Relaxed structures: Hg6SeTe5

In Hg6SeTe5, one Te atom in 10 (site 1 of 3) was replaced by Cl, As or I. All runs used one cell of 24 atoms, in which the atoms and the lattice relaxed.

Cl substituting for Te (site 1 of 3) in Hg6SeTe5 (P2), 1 in 10, relaxed in r2SCAN:
24
Lattice="-7.9897 -4.7192 0.1164 7.8764 -4.5243 -0.0366 -0.1557 -4.7115 10.3764" pbc="T T T"
Te 3.772 -4.543 0.023
Se -0.155 -2.283 0.068
Se -0.052 -6.904 0.182
Hg 5.143 -6.236 1.649
Hg 1.611 -3.552 1.581
Hg -2.647 -6.269 1.718
Hg 0.857 -8.666 1.77
Te -1.934 -8.23 3.444
Te -5.956 -5.979 3.506
Cl 1.456 -5.521 3.472
Te -1.945 -3.572 3.469
Hg -0.174 -10.898 5.214
Hg 3.947 -8.321 5.253
Hg -0.265 -6.632 5.254
Hg -3.872 -8.055 5.575
Te 1.7 -8.114 6.775
Te -2.176 -10.443 7.033
Te -6.32 -8.322 7.008
Te -2.286 -5.787 7.006
Hg 6.929 -8.424 8.484
Hg 2.512 -6.188 8.511
Hg -1.322 -8.632 8.828
Hg 2.201 -11.062 8.914
Te -4.211 -9.359 10.442

Cl substituting for Te (site 1 of 3) in Hg6SeTe5 (P2), 1 in 10, relaxed in PBEsol:
24
Lattice="-7.6767 -4.4361 0.0231 7.7012 -4.4793 -0.0344 -0.0232 -4.4432 10.1504" pbc="T T T"
Se 0.077 -6.504 0.103
Hg 5.276 -6.031 1.53
Hg 1.061 -8.278 1.648
Hg -2.376 -5.933 1.597
Hg 1.692 -3.456 1.551
Te -1.702 -7.958 3.284
Te -5.56 -5.64 3.38
Cl 1.674 -5.402 3.379
Te -1.708 -3.457 3.355
Hg 0.004 -10.515 5.036
Hg 3.964 -8.128 5.108
Hg -0.111 -6.36 5.125
Hg -3.69 -7.821 5.318
Te 1.745 -7.91 6.665
Te -2.052 -10.057 6.797
Te -6.092 -7.96 6.796
Te -2.176 -5.612 6.852
Hg 6.666 -8.039 8.356
Hg 2.351 -10.491 8.533
Hg 2.361 -5.921 8.454
Hg -1.327 -8.109 8.561
Te 3.834 -8.772 10.092
Se -0.012 -6.566 10.135
Te -3.884 -8.741 10.156

As substituting for Te (site 1 of 3) in Hg6SeTe5 (P2), 1 in 10, relaxed in r2SCAN:
24
Lattice="-7.9065 -4.5565 0.0392 7.9398 -4.6135 -0.0474 -0.0393 -4.5759 10.2161" pbc="T T T"
Se 0.062 -6.83 -0.004
Te -3.94 -4.436 0.067
Se 0.062 -2.311 0.064
Hg -2.63 -6.174 1.674
Hg 5.275 -6.129 1.687
Hg 1.109 -4.005 1.683
Hg 1.262 -8.23 1.769
As 1.948 -5.77 3.296
Te -5.898 -5.662 3.422
Te -1.891 -8.05 3.472
Te -1.88 -3.432 3.465
Hg -4.271 -8.682 4.712
Hg 0.062 -5.925 5.01
Hg 3.936 -8.38 5.079
Hg 0.032 -10.668 5.185
Te -6.033 -8.057 6.799
Te 1.864 -8.035 6.802
Te -1.985 -5.73 6.843
Te -2.041 -10.296 6.912
Hg 2.776 -10.711 8.403
Hg 6.765 -8.437 8.542
Hg -1.162 -8.389 8.608
Hg 2.608 -6.147 8.595
Te 3.971 -9.059 10.186

As substituting for Te (site 1 of 3) in Hg6SeTe5 (P2), 1 in 10, relaxed in PBEsol:
24
Lattice="-7.6392 -4.4383 0.0208 7.6672 -4.4864 -0.0225 -0.0133 -4.4605 10.0129" pbc="T T T"
Te 3.835 -4.261 -0.002
Te -3.814 -4.229 0.028
Se 0.025 -2.161 0.048
Hg -2.392 -5.943 1.603
Hg 5.243 -5.907 1.632
Hg 1.174 -3.818 1.663
Hg 1.478 -7.849 1.797
Te -5.587 -5.623 3.283
As 2.011 -5.603 3.27
Te -1.665 -7.899 3.353
Te -1.73 -3.43 3.35
Hg -3.918 -8.513 4.824
Hg 0.079 -5.863 4.928
Hg 0.028 -10.482 5.027
Hg 3.803 -8.322 4.99
Te -2.075 -10.103 6.735
Te -5.92 -7.932 6.668
Te 1.688 -7.903 6.663
Te -2.025 -5.65 6.698
Hg 2.444 -10.385 8.338
Hg 6.398 -8.158 8.398
Hg -1.289 -8.071 8.378
Hg 2.37 -5.948 8.446
Se 0.056 -11.032 10.001

I substituting for Te (site 1 of 3) in Hg6SeTe5 (P2), 1 in 10, relaxed in r2SCAN:
24
Lattice="-8.0194 -4.8172 0.1762 7.848 -4.5239 -0.0472 -0.2307 -4.8143 10.467" pbc="T T T"
Te -4.083 -4.721 0.123
Se -0.249 -2.286 0.068
Se -0.136 -7.018 0.183
Hg 1.637 -3.45 1.471
Hg 5.046 -6.27 1.713
Hg 0.758 -8.749 1.834
Hg -2.699 -6.354 1.792
Te -2.013 -8.338 3.513
I 1.641 -5.683 3.532
Te -2.013 -3.619 3.536
Te -6.012 -6.069 3.577
Hg -0.262 -11.032 5.276
Hg 3.867 -8.42 5.333
Hg -0.367 -6.84 5.419
Hg -3.991 -8.185 5.625
Te 1.649 -8.259 6.932
Te -2.266 -10.571 7.105
Te -2.385 -5.893 7.094
Te -6.402 -8.454 7.151
Hg 6.842 -8.543 8.514
Hg 2.488 -6.236 8.538
Hg -1.43 -8.793 8.94
Hg 2.063 -11.223 9.084
Te 3.552 -9.387 10.461

I substituting for Te (site 1 of 3) in Hg6SeTe5 (P2), 1 in 10, relaxed in PBEsol:
24
Lattice="-7.7056 -4.5275 0.0614 7.6758 -4.4772 -0.0319 -0.0727 -4.532 10.2302" pbc="T T T"
Te -3.903 -4.358 0.048
Se -0.032 -6.634 0.099
Hg 1.761 -3.317 1.474
Hg 5.228 -6.051 1.565
Hg 1.024 -8.339 1.691
Hg -2.418 -5.972 1.676
Te -1.788 -8.055 3.321
I 1.852 -5.551 3.421
Te -1.764 -3.493 3.4
Te -5.609 -5.704 3.452
Hg -0.072 -10.67 5.101
Hg 3.902 -8.236 5.187
Hg -0.204 -6.591 5.252
Hg -3.766 -7.997 5.37
Te 1.707 -8.033 6.814
Te -2.125 -10.181 6.877
Te -6.142 -8.055 6.905
Te -2.248 -5.721 6.923
Hg 6.584 -8.141 8.366
Hg 2.291 -5.958 8.513
Hg 2.2 -10.606 8.695
Hg -1.41 -8.252 8.669
Te 3.793 -8.888 10.129
Se -0.121 -6.641 10.198
